Relaxed structures: Sn2S3Se

Biaxial strain was applied to Sn2S3Se in the (001) plane. Positive strain is tensile. Indices refer to the conventional cell of the ordered crystal (Ima2). On the cubic axes of the simpler crystal in which S and Se aren't told apart, (001) is of the type {110}. The atoms and the rest of the lattice relaxed, so that the only stress is the imposed one.

Sn2S3Se (Ima2), relaxed in PBE (GPAW):
{"group": "Ima2", "cell": {"a": 7.606, "b": 10.64, "c": 7.478}, "sites": [["S", "4b", 0.25, 0.0047, 0.0058], ["S", "8c", 0.0113, 0.2449, 0.2468], ["Se", "4b", 0.25, 0.5053, 0.0059], ["Sn", "4a", 0, 0, 0.2465], ["Sn", "4b", 0.25, 0.2497, 0.9982]]}

Sn2S3Se (Ima2), -1% biaxial strain in the (001) plane, relaxed in PBE (GPAW):
{"group": "Ima2", "cell": {"a": 7.53, "b": 10.534, "c": 7.517}, "sites": [["S", "4b", 0.25, 0.5034, 0.494], ["S", "8c", 0.0098, 0.7463, 0.2531], ["Se", "4b", 0.25, 0.0069, 0.4945], ["Sn", "4a", 0, 0, 0.7536], ["Sn", "4b", 0.25, 0.7498, 0.5017]]}

Sn2S3Se (Ima2), -0.5% biaxial strain in the (001) plane, relaxed in PBE (GPAW):
{"group": "Ima2", "cell": {"a": 7.568, "b": 10.587, "c": 7.497}, "sites": [["S", "4b", 0.25, 0.5041, 0.0059], ["S", "8c", 0.0106, 0.7456, 0.2468], ["Se", "4b", 0.25, 0.006, 0.0057], ["Sn", "4a", 0, 0, 0.7465], ["Sn", "4b", 0.25, 0.7497, 0.9982]]}

Sn2S3Se (Ima2), +0.5% biaxial strain in the (001) plane, relaxed in PBE (GPAW):
{"group": "Ima2", "cell": {"a": 7.644, "b": 10.694, "c": 7.46}, "sites": [["S", "4b", 0.25, 0.0054, 0.4942], ["S", "8c", 0.012, 0.2442, 0.2533], ["Se", "4b", 0.25, 0.5045, 0.4939], ["Sn", "4a", 0, 0, 0.2534], ["Sn", "4b", 0.25, 0.2496, 0.5018]]}

Sn2S3Se (Ima2), +1% biaxial strain in the (001) plane, relaxed in PBE (GPAW):
{"group": "Ima2", "cell": {"a": 7.682, "b": 10.747, "c": 7.442}, "sites": [["S", "4b", 0.25, 0.506, 0.4943], ["S", "8c", 0.0128, 0.7436, 0.2533], ["Se", "4b", 0.25, 0.0037, 0.4938], ["Sn", "4a", 0, 0, 0.7534], ["Sn", "4b", 0.25, 0.7495, 0.5018]]}

Sn2S3Se (Ima2), +1% biaxial strain in the (001) plane, other dimensions held, relaxed in PBE (GPAW):
{"group": "Ima2", "cell": {"a": 7.682, "b": 10.747, "c": 7.478}, "sites": [["S", "4b", 0.25, 0.506, 0.4935], ["S", "8c", 0.0132, 0.7436, 0.2533], ["Se", "4b", 0.25, 0.0038, 0.4948], ["Sn", "4a", 0, 0, 0.7534], ["Sn", "4b", 0.25, 0.7495, 0.5018]]}
